Relaxed structures from a DFT study of Sr on Zr's site in ZrO2 (P21/c)

They can include metastable forms and reference structures, such as a clean host or a free molecule. Learned potentials proposed many of the starting structures, and made any amorphous part.

A periodic cell (O48SrZr23, charge -2), relaxed in r2SCAN:
72
Lattice="6.0144 -5.2253 -5.2696 6.0144 5.2253 -5.2696 3.4302 0 10.5104" pbc="T T T"
O 8.493 0.838 -7.077
Zr 10.279 -0.2 -6.819
Zr 7.363 -2.821 -6.368
Zr 7.33 2.396 -6.382
O 9.104 -1.709 -6.149
O 10.943 1.235 -5.355
O 6.132 3.809 -5.321
O 6.266 -1.257 -5.163
O 11.434 -1.266 -5.153
O 8.117 -3.284 -4.506
O 8.082 1.771 -4.449
Zr 9.826 -2.372 -4.199
Zr 9.875 2.81 -4.167
Zr 6.917 0.217 -3.756
Zr 12.065 0.219 -3.743
O 8.686 -0.808 -3.472
O 5.33 1.284 -2.776
O 10.486 1.349 -2.74
O 5.209 -3.785 -2.643
O 5.875 -1.334 -2.535
O 10.971 -1.329 -2.525
O 5.683 3.742 -2.472
O 2.521 0.855 -1.814
O 7.665 0.874 -1.819
O 12.8 0.853 -1.821
O 7.735 -4.33 -1.617
Zr 14.554 -0.22 -1.562
Zr 4.262 -0.243 -1.548
Zr 9.398 -0.212 -1.537
Zr 6.49 -2.857 -1.108
Zr 6.464 2.372 -1.107
O 3.058 -1.744 -0.821
O 8.223 -1.725 -0.823
O 8.209 3.46 -0.828
O 4.905 1.254 -0.129
O 10.056 1.273 -0.124
O 5.403 -1.271 0.09
O 10.543 -1.259 0.101
O 7.226 1.743 0.829
O 12.377 1.766 0.815
O 7.202 -3.423 0.888
Zr 8.971 -2.391 1.091
Zr 8.964 2.828 1.076
Sr 0.913 0.135 1.496
Zr 6.043 0.205 1.532
Zr 11.209 0.226 1.507
O 12.944 -0.835 1.735
O 7.814 -0.837 1.786
O 7.792 4.365 1.784
O 2.881 -0.92 1.892
O 9.648 -3.892 2.462
O 4.489 1.355 2.507
O 9.615 1.358 2.497
O 10.111 -1.342 2.718
O 10.135 3.882 2.679
O 5.13 -1.356 2.766
O 6.814 0.884 3.442
Zr 3.402 -0.228 3.748
Zr 8.539 -0.224 3.72
Zr 5.605 2.399 4.137
Zr 5.645 -2.832 4.153
O 7.356 -1.722 4.435
O 7.266 3.518 4.414
O 9.102 -3.874 4.999
O 9.192 1.23 5.127
O 4.072 1.279 5.156
O 4.528 -1.267 5.357
O 6.38 1.728 6.063
Zr 8.085 2.816 6.329
Zr 8.146 -2.419 6.352
Zr 5.198 0.208 6.775
O 6.939 -0.888 7.059

A periodic cell (O48SrZr23), relaxed in r2SCAN:
72
Lattice="6.0144 -5.2253 -5.2696 6.0144 5.2253 -5.2696 3.4302 0 10.5104" pbc="T T T"
O 8.444 0.76 -7.04
Zr 10.21 -0.254 -6.776
Zr 7.319 2.385 -6.407
O 8.997 -1.9 -5.932
O 10.94 1.237 -5.401
O 6.11 3.779 -5.35
O 6.316 -1.306 -5.173
O 11.381 -1.282 -5.131
O 8.047 1.825 -4.448
Zr 9.863 2.784 -4.223
Zr 9.885 -2.357 -4.065
Zr 6.906 0.232 -3.777
Zr 12.083 0.236 -3.791
O 8.706 -0.757 -3.527
O 7.984 -3.128 -3.003
O 5.309 1.305 -2.759
O 10.524 1.351 -2.775
O 5.206 -3.839 -2.649
O 5.812 -1.283 -2.569
O 10.969 -1.332 -2.531
O 5.67 3.775 -2.463
O 7.948 -4.139 -1.894
O 7.673 0.928 -1.867
O 12.878 0.912 -1.918
O 2.434 0.837 -1.734
Zr 9.39 -0.174 -1.56
Zr 14.561 -0.245 -1.597
Zr 4.212 -0.214 -1.546
Zr 6.455 -2.771 -1.213
Zr 6.447 2.376 -1.125
O 3.064 -1.792 -0.877
O 8.18 3.586 -0.878
O 8.169 -1.63 -0.829
O 10.077 1.283 -0.158
O 4.864 1.269 -0.102
O 5.416 -1.287 0.04
O 10.52 -1.267 0.075
O 7.274 -3.557 0.656
O 7.255 1.712 0.755
O 12.435 1.687 0.79
Zr 8.938 -2.393 1
Zr 8.965 2.829 1.041
Sr 0.922 0.057 1.443
Zr 6.067 0.197 1.481
Zr 11.201 0.213 1.487
O 7.77 -0.907 1.793
O 3.004 -0.81 1.773
O 7.758 4.298 1.8
O 12.861 -0.944 1.85
O 9.617 -3.887 2.394
O 4.562 1.347 2.508
O 9.621 1.348 2.458
O 10.07 -1.342 2.655
O 10.116 3.875 2.654
O 5.167 -1.368 2.772
O 6.85 0.91 3.406
Zr 3.574 -0.3 3.694
Zr 8.512 -0.217 3.708
Zr 10.668 -2.764 3.969
Zr 5.69 -2.865 4.145
Zr 5.631 2.399 4.15
O 7.381 -1.728 4.462
O 7.226 3.589 4.467
O 9.24 -3.868 4.994
O 4.089 1.236 5.106
O 9.176 1.206 5.126
O 4.565 -1.308 5.346
O 6.373 1.711 6.064
Zr 8.069 2.807 6.336
Zr 8.152 -2.419 6.363
Zr 5.189 0.186 6.758
O 6.914 -0.888 7.055

A periodic cell (O48SrZr23, charge +2), relaxed in r2SCAN:
72
Lattice="6.0144 -5.2253 -5.2696 6.0144 5.2253 -5.2696 3.4302 0 10.5104" pbc="T T T"
O 8.663 1.007 -7.146
Zr 10.269 -0.347 -6.908
Zr 7.366 -2.771 -6.267
O 9.055 -1.639 -6.083
O 11.046 1.248 -5.699
O 6.095 3.803 -5.311
O 6.161 -1.254 -5.15
O 11.407 -1.257 -5.169
O 8.105 -3.298 -4.462
O 8.041 1.771 -4.46
Zr 9.917 2.492 -4.541
Zr 9.82 -2.352 -4.144
Zr 12.136 0.179 -3.782
O 5.505 -4.069 -3.75
Zr 6.885 0.195 -3.74
O 8.644 -0.81 -3.447
O 10.544 1.391 -2.868
O 5.308 1.233 -2.757
O 5.75 -1.489 -2.526
O 10.974 -1.296 -2.525
O 5.753 3.733 -2.54
O 2.524 0.937 -1.752
O 7.645 0.861 -1.83
O 12.791 0.85 -1.827
O 7.662 -4.366 -1.735
Zr 9.421 -0.169 -1.559
Zr 14.495 -0.304 -1.535
Zr 4.254 -0.21 -1.497
Zr 6.695 -2.747 -1.112
Zr 11.63 2.331 -1.125
Zr 6.479 2.379 -1.113
O 8.301 -1.676 -0.761
O 8.195 3.522 -0.838
O 2.88 -1.547 -0.628
O 10.032 1.306 -0.172
O 4.885 1.285 -0.093
O 5.408 -1.295 0.085
O 10.541 -1.231 0.142
O 12.332 1.757 0.742
O 7.238 1.752 0.794
O 7.224 -3.429 0.859
Zr 8.983 2.818 1.071
Zr 8.975 -2.33 1.214
Sr 1.475 -0.241 1.371
Zr 11.21 0.223 1.515
Zr 6.026 0.304 1.505
O 12.87 -0.939 1.785
O 7.717 -0.847 1.819
O 7.795 4.34 1.806
O 3.654 -1.156 2.13
O 9.626 1.339 2.486
O 4.402 1.384 2.59
O 9.571 -3.845 2.692
O 10.08 3.876 2.714
O 10.093 -1.287 2.77
O 4.954 -1.167 2.853
O 6.777 0.948 3.393
Zr 8.48 -0.172 3.704
Zr 3.356 -0.076 4.008
Zr 10.688 2.39 4.091
Zr 5.563 2.427 4.185
O 7.23 -1.654 4.422
O 7.222 3.507 4.447
O 9.188 1.237 5.112
O 9.036 -3.97 5.26
O 3.992 1.351 5.318
O 4.506 -1.212 5.436
O 6.375 1.66 6.048
Zr 7.972 -2.268 6.302
Zr 8.077 2.778 6.325
Zr 5.151 0.266 6.907
O 6.809 -0.906 7.204

A periodic cell (O48SrZr23, charge +1, atomic moments summing to 0.9 μB), relaxed in r2SCAN:
72
Lattice="6.0144 -5.2253 -5.2696 6.0144 5.2253 -5.2696 3.4302 0 10.5104" pbc="T T T"
O 8.421 0.778 -6.984
Zr 10.171 -0.256 -6.778
Zr 7.293 2.41 -6.372
O 9.007 -1.828 -5.954
O 10.877 1.259 -5.316
O 6.104 3.789 -5.304
O 6.279 -1.327 -5.156
O 11.441 -1.23 -5.145
O 8.035 1.913 -4.314
Zr 9.909 2.722 -4.25
Zr 10.014 -2.319 -4.152
Zr 6.923 0.176 -3.756
Zr 12.107 0.241 -3.711
O 8.656 -0.954 -3.456
O 5.348 1.238 -2.786
O 10.5 1.343 -2.74
O 5.141 -3.82 -2.594
O 5.868 -1.357 -2.552
O 11.019 -1.291 -2.518
O 5.593 3.685 -2.426
O 7.675 0.817 -1.831
O 2.514 0.883 -1.79
O 12.835 0.91 -1.82
O 7.776 -4.267 -1.742
Zr 14.552 -0.223 -1.553
Zr 4.276 -0.217 -1.537
Zr 9.404 -0.228 -1.53
Zr 6.476 -2.836 -1.125
Zr 6.532 2.348 -1.145
O 8.244 3.518 -0.979
O 3.053 -1.765 -0.811
O 8.219 -1.732 -0.82
O 5.007 1.288 -0.144
O 10.046 1.287 -0.138
O 5.422 -1.278 0.068
O 10.523 -1.251 0.112
O 7.193 -3.44 0.825
O 2.648 1.153 0.779
O 12.357 1.743 0.808
O 7.252 1.772 0.816
Zr 8.93 -2.375 1.076
Zr 8.978 2.825 1.071
O 3.119 -0.042 1.194
Zr 6.039 0.227 1.511
Zr 11.185 0.229 1.513
Sr 0.746 0.044 1.595
O 7.737 -0.867 1.809
O 12.877 -0.892 1.824
O 7.818 4.374 1.781
O 9.629 -3.888 2.466
O 9.599 1.36 2.486
O 4.54 1.437 2.57
O 10.059 -1.352 2.706
O 4.771 -1.324 2.67
O 10.132 3.88 2.702
O 6.787 0.867 3.451
Zr 8.495 -0.217 3.734
Zr 3.437 -0.092 3.832
Zr 10.682 -2.799 4.031
Zr 5.596 -2.818 4.149
Zr 5.631 2.43 4.179
O 7.308 -1.714 4.453
O 7.256 3.551 4.451
O 9.215 -3.882 5.055
O 9.206 1.197 5.141
O 4.054 1.29 5.194
O 4.536 -1.25 5.361
O 6.366 1.708 6.073
Zr 8.106 -2.426 6.374
Zr 8.062 2.764 6.354
Zr 5.199 0.187 6.807
O 6.929 -0.895 7.096

A periodic cell (O96SrZr47, charge -2), relaxed in r2SCAN:
144
Lattice="-4.2916 10.4506 -5.2504 -4.2916 -10.4506 -5.2504 -6.8758 0 10.5295" pbc="T T T"
Sr -7.674 0.137 -9.008
O -8.924 -1.486 -7.695
O -6.927 -4.362 -7.063
Zr -10.342 -0.212 -6.767
O -6.869 0.89 -6.842
Zr -8.123 -2.857 -6.347
Zr -8.115 2.366 -6.338
O -6.385 -1.77 -6.066
O -6.379 3.499 -6.056
O -4.63 -9.094 -5.496
O -4.526 -3.948 -5.369
O -4.543 6.443 -5.37
O -9.694 1.248 -5.302
O -4.498 1.279 -5.34
O -9.204 -1.275 -5.105
O -7.364 -3.492 -4.407
O -7.385 6.961 -4.433
O -7.399 1.798 -4.345
Zr -5.63 -2.395 -4.157
Zr -5.657 8.034 -4.163
Zr -5.594 -7.648 -4.145
Zr -10.773 -2.394 -4.135
Zr -5.628 2.829 -4.148
Zr -8.53 -5.025 -3.717
Zr -3.379 -5.003 -3.729
Zr -8.549 0.22 -3.706
Zr -3.39 0.225 -3.73
Zr -8.542 5.433 -3.725
Zr -3.386 5.437 -3.74
O -6.797 -6.108 -3.439
O -11.946 -0.869 -3.422
O -6.81 -0.861 -3.449
O -6.802 4.368 -3.443
O -4.973 6.505 -2.759
O -10.105 -3.886 -2.733
O -4.971 -3.883 -2.747
O -10.126 1.344 -2.7
O -4.981 1.337 -2.738
O -5.111 -9.013 -2.612
O -4.439 -6.549 -2.518
O -9.634 -1.352 -2.489
O -4.495 -1.347 -2.523
O -9.616 3.875 -2.509
O -4.482 3.861 -2.514
O -7.786 -4.378 -1.792
O -2.638 -4.348 -1.804
O -7.805 0.841 -1.768
O -12.946 0.851 -1.773
O -2.66 0.868 -1.819
O -7.791 6.089 -1.794
Zr -6.042 -5.464 -1.529
Zr -11.212 -0.229 -1.49
Zr -6.054 -0.22 -1.523
Zr -6.053 5.001 -1.527
Zr -8.961 -2.844 -1.095
Zr -3.841 -2.835 -1.112
Zr -8.972 2.388 -1.082
Zr -3.815 2.394 -1.097
Zr -8.96 7.624 -1.087
O -7.225 -6.988 -0.817
O -7.228 -1.763 -0.828
O -12.397 -1.748 -0.793
O -2.191 -1.701 -0.825
O -7.229 3.464 -0.824
O -2.113 3.512 -0.818
O -7.247 8.708 -0.793
O -10.516 -3.986 -0.11
O -5.411 -3.971 -0.113
O -10.541 1.26 -0.085
O -5.399 1.265 -0.113
O -10.536 6.5 -0.093
O -5.399 6.485 -0.108
O -10.047 -6.505 0.13
O -4.914 -6.497 0.117
O -10.042 -1.28 0.125
O -4.928 -1.268 0.115
O -10.026 3.972 0.119
O -4.914 3.957 0.115
O -8.215 -8.699 0.843
O -13.38 -3.475 0.843
O -8.22 -3.471 0.837
O -8.22 1.749 0.841
O -3.082 1.759 0.83
O -13.345 1.958 0.79
O -8.215 6.966 0.841
Zr -6.476 -7.627 1.118
Zr -11.598 -2.415 1.133
Zr -6.483 -2.395 1.108
Zr -11.634 2.846 1.099
Zr -6.484 2.826 1.106
Zr -9.385 -5.017 1.539
Zr -4.248 0.217 1.522
Zr -9.395 5.443 1.55
Zr -9.407 0.208 1.558
O -7.638 -6.071 1.788
O -2.529 -0.855 1.791
O -7.636 -0.848 1.8
O -12.774 4.425 1.806
O -7.653 4.357 1.81
O -12.563 -0.911 1.907
O -10.962 -3.893 2.536
O -5.81 -3.877 2.515
O -5.825 1.35 2.513
O -10.964 6.583 2.537
O -10.953 1.358 2.55
O -5.332 -1.353 2.743
O -5.333 3.873 2.748
O -10.475 9.113 2.719
O -10.483 -6.563 2.755
O -10.32 -1.363 2.796
O -10.476 3.893 2.771
O -8.625 -4.35 3.452
O -3.54 0.829 3.473
O -8.623 0.875 3.468
O -8.638 6.079 3.467
Zr -6.886 -5.431 3.731
Zr -6.899 -0.217 3.734
Zr -6.908 4.999 3.736
Zr -12.068 -5.446 3.754
Zr -12.058 -0.226 3.771
Zr -12.072 4.994 3.75
Zr -9.815 -8.045 4.179
Zr -9.806 -2.835 4.174
Zr -9.825 2.393 4.174
Zr -4.67 2.388 4.157
Zr -9.851 7.623 4.168
O -8.042 -6.945 4.377
O -8.08 3.476 4.446
O -8.059 -1.749 4.451
O -6.24 1.268 5.14
O -11.058 9.025 5.228
O -10.927 -6.464 5.376
O -10.925 -1.269 5.394
O -5.748 -1.263 5.369
O -10.907 3.938 5.392
O -9.071 -3.463 6.104
O -9.055 1.737 6.096
Zr -7.328 -2.386 6.368
Zr -7.332 2.828 6.373
Zr -5.103 0.216 6.787
O -8.529 -0.867 7.07
O -8.521 4.35 7.078
O -6.666 1.338 7.743
Zr -7.785 -0.22 8.99

A periodic cell (O96SrZr47), relaxed in r2SCAN:
144
Lattice="-4.2916 10.4506 -5.2504 -4.2916 -10.4506 -5.2504 -6.8758 0 10.5295" pbc="T T T"
Sr -7.645 0.072 -9.061
O -8.904 -1.45 -7.715
O -6.93 -4.325 -7.069
O -6.65 1.096 -7.107
Zr -10.354 -0.202 -6.769
Zr -8.145 -2.83 -6.356
Zr -8.134 2.473 -6.39
O -6.409 -1.639 -6.098
O -6.429 3.601 -5.995
O -4.5 -9.075 -5.483
O -4.538 -3.958 -5.367
O -4.547 6.441 -5.36
O -4.491 1.234 -5.347
O -9.692 1.275 -5.318
O -9.21 -1.259 -5.114
O -7.323 1.676 -4.522
O -7.353 -3.48 -4.447
O -7.388 6.927 -4.437
Zr -5.643 -2.376 -4.155
Zr -5.639 2.826 -4.156
Zr -5.682 8.034 -4.159
Zr -5.604 -7.637 -4.132
Zr -10.784 -2.371 -4.133
Zr -8.54 -5.005 -3.733
Zr -3.393 -4.984 -3.728
Zr -8.551 0.228 -3.723
Zr -3.395 0.22 -3.712
Zr -8.563 5.425 -3.698
Zr -3.408 5.439 -3.742
O -6.821 -6.11 -3.441
O -6.833 -0.883 -3.426
O -11.962 -0.842 -3.4
O -6.855 4.294 -3.392
O -4.988 6.516 -2.751
O -10.118 -3.879 -2.742
O -4.989 -3.849 -2.744
O -10.136 1.337 -2.689
O -4.973 1.344 -2.734
O -5.059 -9.018 -2.624
O -4.494 -6.481 -2.515
O -9.646 -1.339 -2.494
O -4.505 -1.326 -2.521
O -9.659 3.862 -2.465
O -4.483 3.875 -2.514
O -7.8 -4.349 -1.815
O -2.643 -4.318 -1.824
O -7.788 0.892 -1.812
O -2.629 0.896 -1.828
O -7.791 6.097 -1.796
O -13.017 0.845 -1.659
Zr -6.083 -5.434 -1.521
Zr -11.231 -0.215 -1.475
Zr -6.066 -0.216 -1.516
Zr -6.06 4.994 -1.519
Zr -8.97 -2.818 -1.105
Zr -3.86 -2.826 -1.106
Zr -8.981 2.377 -1.061
Zr -3.814 2.4 -1.101
Zr -8.974 7.609 -1.085
O -7.255 -6.949 -0.776
O -12.394 -1.768 -0.809
O -7.243 -1.747 -0.807
O -2.219 -1.681 -0.811
O -7.263 3.484 -0.788
O -2.091 3.513 -0.817
O -7.262 8.72 -0.783
O -12.457 3.343 -0.627
O -10.519 -3.97 -0.119
O -5.424 -3.972 -0.097
O -5.39 1.275 -0.113
O -10.544 6.466 -0.085
O -5.403 6.5 -0.111
O -10.592 1.27 -0.038
O -10.054 -6.489 0.121
O -4.914 -6.509 0.125
O -10.039 -1.278 0.117
O -4.937 -1.269 0.122
O -4.918 3.96 0.113
O -10.079 3.941 0.177
O -8.213 -3.499 0.844
O -8.219 1.727 0.837
O -3.05 1.734 0.811
O -8.227 -8.709 0.861
O -13.406 -3.434 0.863
O -8.226 6.981 0.853
Zr -6.488 -7.646 1.125
Zr -11.606 -2.436 1.106
Zr -6.477 -2.411 1.123
Zr -6.483 2.827 1.11
Zr -11.574 2.86 1.259
Zr -9.384 -5.012 1.526
Zr -9.376 0.187 1.546
Zr -4.25 0.218 1.522
Zr -9.384 5.461 1.56
O -7.63 -0.865 1.807
O -2.539 -0.865 1.81
O -12.451 -0.814 1.831
O -7.665 4.355 1.814
O -12.768 4.452 1.789
O -7.709 -6.169 1.903
O -13.472 2.104 2.329
O -10.951 -3.897 2.529
O -5.857 -3.924 2.547
O -5.825 1.341 2.511
O -10.962 6.587 2.544
O -10.885 1.344 2.577
O -10.531 -6.555 2.713
O -5.326 -1.374 2.745
O -5.335 3.876 2.74
O -10.297 -1.382 2.824
O -10.491 3.885 2.784
O -8.662 -4.443 3.505
O -8.614 0.851 3.483
O -3.527 0.861 3.462
O -8.649 6.066 3.48
Zr -6.89 -0.226 3.737
Zr -6.9 5.012 3.726
Zr -6.945 -5.509 3.801
Zr -12.108 -5.416 3.751
Zr -11.884 -0.302 3.753
Zr -12.092 5.031 3.764
Zr -9.938 -7.985 4.027
Zr -9.778 -2.875 4.192
Zr -9.806 2.379 4.196
Zr -4.68 2.392 4.159
Zr -9.854 7.623 4.165
O -8.038 -1.79 4.443
O -8.08 3.474 4.431
O -6.241 1.267 5.133
O -11.084 9.015 5.21
O -10.889 -6.499 5.385
O -10.893 -1.308 5.401
O -5.751 -1.265 5.378
O -10.922 3.921 5.393
O -9.075 -3.463 6.11
O -9.063 1.734 6.093
Zr -7.358 2.841 6.332
Zr -7.326 -2.394 6.371
Zr -5.115 0.204 6.787
O -8.533 -0.88 7.082
O -8.537 4.373 7.063
O -6.688 1.351 7.711
O -6.189 -1.333 7.969
Zr -7.796 -0.239 8.982

A periodic cell (O96SrZr47, charge +2), relaxed in r2SCAN:
144
Lattice="-4.2916 10.4506 -5.2504 -4.2916 -10.4506 -5.2504 -6.8758 0 10.5295" pbc="T T T"
O -8.855 -1.443 -7.719
O -6.904 -4.337 -7.063
O -6.93 0.857 -6.949
Zr -10.383 -0.348 -6.76
Zr -8.115 -2.85 -6.335
Zr -7.984 2.432 -6.286
O -6.392 -1.715 -6.053
O -6.317 3.497 -5.99
O -9.614 1.261 -5.545
O -4.531 -3.952 -5.361
O -4.528 6.446 -5.364
O -4.64 -9.194 -5.294
O -4.498 1.332 -5.239
O -9.228 -1.288 -5.096
O -7.368 -3.481 -4.405
O -7.376 6.928 -4.426
O -7.356 1.784 -4.344
Zr -5.707 -7.512 -4.234
Zr -10.776 -2.418 -4.094
Zr -5.629 -2.425 -4.114
Zr -5.6 2.869 -4.058
Zr -5.66 8.033 -4.145
O -4.749 -9.314 -3.804
Zr -8.558 -5.004 -3.714
Zr -3.37 -5.041 -3.703
Zr -8.514 0.198 -3.74
Zr -3.37 0.221 -3.659
Zr -8.547 5.436 -3.705
Zr -3.403 5.427 -3.705
O -6.825 -6.057 -3.422
O -6.791 -0.858 -3.446
O -6.804 4.372 -3.409
O -12.004 -0.957 -3.334
O -10.102 1.305 -2.782
O -10.105 -3.898 -2.719
O -4.962 -3.942 -2.732
O -4.971 1.345 -2.68
O -4.973 6.517 -2.735
O -4.534 -6.739 -2.509
O -9.619 -1.354 -2.496
O -4.514 -1.376 -2.477
O -9.602 3.851 -2.501
O -4.465 3.887 -2.49
O -7.775 -4.382 -1.785
O -2.656 -4.403 -1.788
O -7.811 0.819 -1.772
O -12.894 0.896 -1.801
O -2.642 0.867 -1.776
O -7.801 6.103 -1.773
Zr -6.054 -5.479 -1.5
Zr -11.176 -0.228 -1.505
Zr -6.051 -0.223 -1.495
Zr -6.071 5.023 -1.497
Zr -3.868 -2.868 -1.079
Zr -8.897 -2.838 -1.114
Zr -8.939 2.385 -1.104
Zr -3.849 2.387 -1.084
Zr -8.995 7.613 -1.071
O -2.106 3.525 -0.866
O -7.246 -6.972 -0.79
O -7.212 -1.771 -0.812
O -2.216 -1.738 -0.8
O -7.215 3.452 -0.811
O -7.287 8.734 -0.735
O -12.535 -1.576 -0.621
O -10.46 -4.078 -0.143
O -5.432 -3.984 -0.082
O -10.522 1.252 -0.098
O -5.417 1.26 -0.08
O -10.549 6.499 -0.078
O -5.405 6.499 -0.097
O -10.028 -6.55 0.147
O -4.886 -6.502 0.125
O -10.062 -1.347 0.121
O -10.017 3.968 0.135
O -4.914 3.962 0.126
O -4.936 -1.279 0.151
O -8.158 -8.791 0.801
O -8.221 -3.492 0.844
O -8.21 1.748 0.841
O -3.109 1.776 0.81
O -13.302 1.86 0.786
O -8.215 6.943 0.841
O -13.465 -3.36 0.905
Zr -11.57 -2.74 0.851
Zr -6.45 -7.654 1.081
Zr -6.494 -2.401 1.139
Zr -11.618 2.84 1.134
Zr -6.461 2.812 1.118
Sr -13.974 -0.269 1.415
Zr -4.251 0.211 1.539
Zr -9.392 0.266 1.52
Zr -9.312 -5.082 1.557
Zr -9.383 5.437 1.562
O -7.608 -6.129 1.818
O -7.71 -0.885 1.833
O -2.578 -0.938 1.848
O -7.661 4.335 1.83
O -12.802 4.358 1.859
O -11.772 -1.139 2.2
O -5.824 -3.884 2.543
O -10.905 -3.84 2.524
O -10.974 6.566 2.543
O -5.822 1.318 2.558
O -10.997 1.371 2.6
O -5.322 3.849 2.746
O -10.499 9.091 2.72
O -10.464 -6.558 2.762
O -5.367 -1.346 2.772
O -10.456 3.908 2.798
O -10.469 -1.181 2.897
O -8.649 0.888 3.45
O -3.418 0.907 3.395
O -8.613 -4.386 3.48
O -8.594 6.137 3.516
Zr -12.048 -5.424 3.723
Zr -6.898 4.923 3.712
Zr -6.841 -5.449 3.755
Zr -6.93 -0.212 3.753
Zr -12.047 5.006 3.768
Zr -12.1 -0.088 4.052
Zr -9.911 7.618 4.14
Zr -9.734 -8.026 4.225
Zr -9.796 -2.921 4.229
Zr -9.805 2.418 4.202
Zr -4.66 2.353 4.176
O -8.036 -6.939 4.416
O -8.158 -1.723 4.47
O -8.07 3.452 4.472
O -6.247 1.25 5.203
O -11.084 9.033 5.229
O -10.93 -6.472 5.373
O -5.796 -1.276 5.381
O -10.885 3.946 5.432
O -10.939 -1.257 5.477
O -9.064 -3.537 6.09
O -9.035 1.713 6.121
Zr -7.328 -2.405 6.362
Zr -7.316 2.809 6.415
Zr -5.107 0.211 6.834
O -8.477 4.414 7.04
O -8.561 -0.936 7.12
O -6.692 1.331 7.893
Zr -7.833 -0.312 8.991

A periodic cell (O96SrZr47, charge +1, atomic moments summing to 0.9 μB), relaxed in r2SCAN:
144
Lattice="-4.2916 10.4506 -5.2504 -4.2916 -10.4506 -5.2504 -6.8758 0 10.5295" pbc="T T T"
Sr -7.815 0.037 -8.919
O -8.982 -1.522 -7.668
O -6.942 -4.396 -7.041
O -6.803 0.961 -6.964
Zr -10.387 -0.221 -6.739
Zr -8.127 -2.86 -6.347
Zr -8.124 2.382 -6.323
O -6.373 -1.716 -6.204
O -6.395 3.525 -5.999
O -4.486 -9.103 -5.452
O -4.538 -3.968 -5.387
O -4.508 6.423 -5.358
O -9.687 1.242 -5.3
O -4.498 1.271 -5.294
O -9.207 -1.282 -5.103
O -7.349 -3.469 -4.427
O -7.371 1.751 -4.382
O -7.391 6.912 -4.447
Zr -5.618 -2.406 -4.168
Zr -5.698 7.999 -4.155
Zr -5.606 -7.648 -4.131
Zr -10.77 -2.39 -4.128
Zr -5.639 2.842 -4.115
Zr -8.52 -5.02 -3.725
Zr -3.377 -5.037 -3.73
Zr -8.535 0.198 -3.717
Zr -3.371 0.215 -3.688
Zr -8.567 5.409 -3.702
Zr -3.388 5.436 -3.728
O -6.784 -6.1 -3.453
O -6.78 -0.868 -3.479
O -11.949 -0.864 -3.397
O -6.832 4.334 -3.397
O -4.957 -3.889 -2.765
O -4.975 6.486 -2.753
O -10.099 -3.887 -2.72
O -10.107 1.324 -2.71
O -4.959 1.337 -2.712
O -5.108 -9.016 -2.601
O -4.445 -6.551 -2.507
O -9.629 -1.35 -2.495
O -4.485 -1.358 -2.527
O -9.645 3.857 -2.481
O -4.465 3.871 -2.518
O -7.781 -4.382 -1.804
O -2.608 -4.353 -1.844
O -7.776 0.833 -1.783
O -12.939 0.887 -1.774
O -2.629 0.867 -1.801
O -7.797 6.091 -1.785
Zr -6.049 -5.472 -1.521
Zr -11.182 -0.197 -1.499
Zr -6.031 -0.226 -1.524
Zr -6.047 5.005 -1.514
Zr -3.843 -2.856 -1.121
Zr -8.928 -2.826 -1.118
Zr -8.913 2.375 -1.104
Zr -3.812 2.396 -1.088
Zr -8.98 7.61 -1.088
O -7.237 -6.982 -0.797
O -7.214 -1.773 -0.836
O -12.4 -1.729 -0.775
O -2.201 -1.722 -0.823
O -7.207 3.463 -0.797
O -2.068 3.473 -0.837
O -7.279 8.716 -0.774
O -12.414 3.425 -0.68
O -5.419 -3.984 -0.109
O -10.558 -3.942 -0.093
O -10.44 1.295 -0.103
O -5.388 1.259 -0.104
O -10.548 6.485 -0.09
O -5.4 6.487 -0.096
O -10.046 -6.475 0.113
O -4.921 -6.516 0.135
O -10.019 -1.287 0.104
O -4.927 -1.284 0.115
O -10.007 3.99 0.14
O -4.888 3.956 0.115
O -8.224 -8.718 0.838
O -8.222 -3.506 0.822
O -12.808 1.203 0.813
O -3.064 1.744 0.827
O -8.205 1.749 0.873
O -8.228 6.994 0.857
O -13.426 -3.289 0.971
Zr -11.542 -2.519 1.026
Zr -6.479 -7.66 1.122
Zr -6.479 -2.416 1.108
Zr -6.465 2.823 1.118
O -12.319 -0.004 1.184
Zr -11.442 2.91 1.152
Zr -9.359 -5.033 1.541
Zr -9.4 0.214 1.542
Zr -4.252 0.206 1.519
Zr -9.365 5.493 1.573
O -7.7 -0.902 1.811
O -2.532 -0.862 1.79
O -7.644 4.379 1.821
O -7.687 -6.155 1.879
O -12.84 4.209 1.869
O -10.939 -3.913 2.512
O -5.85 -3.917 2.53
O -5.845 1.329 2.516
O -10.981 6.579 2.539
O -10.909 1.429 2.612
O -10.499 -6.596 2.732
O -5.357 -1.374 2.731
O -10.72 -1.346 2.689
O -5.321 3.867 2.736
O -10.475 9.106 2.725
O -10.435 3.932 2.777
O -8.655 -4.389 3.477
O -8.672 0.81 3.492
O -3.555 0.827 3.467
O -8.634 6.097 3.521
Zr -12.091 -5.451 3.748
Zr -6.917 -0.229 3.73
Zr -6.894 5 3.715
Zr -6.926 -5.469 3.764
Zr -12.076 4.975 3.771
Zr -12.025 -0.11 3.878
Zr -9.892 -8.033 4.06
Zr -9.851 -2.846 4.16
Zr -9.79 2.411 4.205
Zr -4.675 2.381 4.154
Zr -9.882 7.643 4.17
O -8.132 -1.76 4.43
O -8.05 3.448 4.415
O -6.25 1.264 5.136
O -11.085 9.015 5.237
O -10.878 -6.518 5.381
O -10.915 -1.268 5.39
O -5.798 -1.274 5.361
O -10.903 3.922 5.399
O -9.076 -3.522 6.059
O -9.055 1.745 6.109
Zr -7.331 2.824 6.344
Zr -7.354 -2.411 6.353
Zr -5.106 0.194 6.774
O -8.49 4.406 7.028
O -8.533 -0.896 7.089
O -6.674 1.33 7.733
Zr -7.788 -0.248 8.999
